Relaxed structures: Sc4GeTeSe2

One point defect at a time was put into Sc4GeTeSe2: Sc vacancy (next to 2 Ge, 3 Se and 1 Te); Se vacancy (site 2 of 2). The perfect cell has 32 atoms. Its lattice was held, and the atoms relaxed.

Sc4GeTeSe2 (P2/m), relaxed in r2SCAN (VASP):
{"group": "P2/m", "cell": {"a": 6.828, "b": 3.94, "c": 6.925, "beta": 109.3}, "sites": [["Ge", "1a", 0, 0, 0], ["Sc", "2m", 0.2589, 0, 0.7784], ["Sc", "2n", 0.243, 0.5, 0.2291], ["Se", "1e", 0.5, 0.5, 0], ["Se", "1g", 0.5, 0, 0.5], ["Te", "1f", 0, 0.5, 0.5]]}

Sc4GeTeSe2 (P2/m), relaxed in PBEsol (VASP):
{"group": "P2/m", "cell": {"a": 6.735, "b": 3.888, "c": 6.834, "beta": 109.24}, "sites": [["Ge", "1a", 0, 0, 0], ["Sc", "2m", 0.2614, 0, 0.7771], ["Sc", "2n", 0.2463, 0.5, 0.2315], ["Se", "1e", 0.5, 0.5, 0], ["Se", "1g", 0.5, 0, 0.5], ["Te", "1f", 0, 0.5, 0.5]]}

A neutral Sc vacancy (next to 2 Ge, 3 Se and 1 Te) in Sc4GeTeSe2 (P2/m), 32-atom cell, relaxed in r2SCAN (VASP):
31
Lattice="4.5365 0 6.5383 -6.8283 7.8796 -0.0036 -6.8283 -7.8796 -0.0036" pbc="T T T"
Ge -6.846 -3.956 0.009
Se -10.257 -1.97 0
Se -3.428 -1.969 0.004
Ge -6.826 0 0.001
Ge -0.018 0.016 0.013
Se -3.416 1.97 0.005
Ge -6.826 3.94 0.001
Sc -9.076 -3.944 1.473
Sc -5.712 -2.025 1.497
Sc -9.136 0.029 1.461
Sc -2.248 0.004 1.476
Sc -5.692 1.97 1.501
Sc -9.136 3.911 1.461
Sc -5.712 5.965 1.497
Te -1.022 1.97 3.187
Se -4.54 -3.863 3.327
Te -1.144 -1.996 3.267
Te -7.973 -1.944 3.264
Se -4.561 0.01 3.263
Te -7.979 1.97 3.264
Se -4.561 3.929 3.263
Se -4.54 7.803 3.327
Sc -3.452 -5.91 5.008
Sc -3.441 -1.969 5.007
Sc -0.013 0.016 5.033
Sc -3.364 1.97 4.975
Sc -0.013 3.924 5.033
Sc -3.441 5.908 5.007
Sc -0.069 -3.968 5.121
Sc -6.897 0.028 5.117
Se -5.686 1.97 6.514

A neutral Sc vacancy (next to 2 Ge, 3 Se and 1 Te) in Sc4GeTeSe2 (P2/m), 32-atom cell, relaxed in PBEsol (VASP):
31
Lattice="4.4768 0 6.4558 -6.7349 7.7753 -0.0061 -6.7349 -7.7753 -0.0061" pbc="T T T"
Ge -6.734 -7.718 0.036
Ge -6.734 -3.945 0.036
Se -10.114 -1.948 -0.008
Se -3.379 -1.939 -0.002
Ge -6.736 -0.003 -0.004
Se -3.373 1.944 0.004
Ge -6.736 3.891 -0.004
Sc -9.025 0.024 1.44
Sc -9.025 3.863 1.44
Sc -8.984 -3.89 1.464
Sc -5.615 -1.987 1.493
Sc -2.25 0.002 1.47
Sc -5.603 1.944 1.491
Sc -5.615 5.874 1.493
Te -0.977 1.944 3.118
Te -1.132 -1.97 3.225
Te -7.867 -1.917 3.219
Se -4.499 -0.001 3.226
Te -7.869 1.944 3.216
Se -4.499 3.888 3.226
Se -4.487 -3.835 3.265
Se -4.487 7.723 3.265
Sc -3.424 -5.831 4.92
Sc -3.397 -1.962 4.942
Sc -3.328 1.944 4.889
Sc -3.397 5.849 4.942
Sc -0.034 -3.91 5.036
Sc -6.769 0.023 5.03
Sc -0.001 0.015 4.965
Sc -0.001 3.872 4.965
Se -5.627 1.944 6.441

A neutral Se vacancy (site 2 of 2) in Sc4GeTeSe2 (P2/m), 32-atom cell, relaxed in r2SCAN (VASP):
{"group": "C2/m", "cell": {"a": 13.657, "b": 15.759, "c": 7.958, "beta": 124.78}, "sites": [["Ge", "2a", 0, 0, 0], ["Ge", "2b", 0, 0.5, 0], ["Ge", "4g", 0, 0.2507, 0], ["Sc", "4i", 0.2345, 0.5, 0.2135], ["Sc", "4i", 0.2383, 0, 0.2175], ["Sc", "8j", 0.0053, 0.3746, 0.7671], ["Sc", "8j", 0.0087, 0.1284, 0.7753], ["Sc", "8j", 0.2426, 0.2498, 0.2263], ["Se", "2d", 0, 0.5, 0.5], ["Se", "4h", 0, 0.2491, 0.5], ["Se", "8j", 0.2493, 0.3746, 0.9997], ["Te", "8j", 0.2469, 0.1231, 0.4991]]}

A neutral Se vacancy (site 2 of 2) in Sc4GeTeSe2 (P2/m), 32-atom cell, relaxed in PBEsol (VASP):
{"group": "C2/m", "cell": {"a": 13.47, "b": 15.551, "c": 7.856, "beta": 124.79}, "sites": [["Ge", "2a", 0, 0, 0], ["Ge", "2b", 0, 0.5, 0], ["Ge", "4g", 0, 0.2508, 0], ["Sc", "4i", 0.236, 0.5, 0.2148], ["Sc", "4i", 0.2404, 0, 0.2186], ["Sc", "8j", 0.0058, 0.3747, 0.7643], ["Sc", "8j", 0.0088, 0.1286, 0.7732], ["Sc", "8j", 0.2447, 0.25, 0.2281], ["Se", "2d", 0, 0.5, 0.5], ["Se", "4h", 0, 0.2493, 0.5], ["Se", "8j", 0.2495, 0.3746, 0.0001], ["Te", "8j", 0.2472, 0.1229, 0.4989]]}
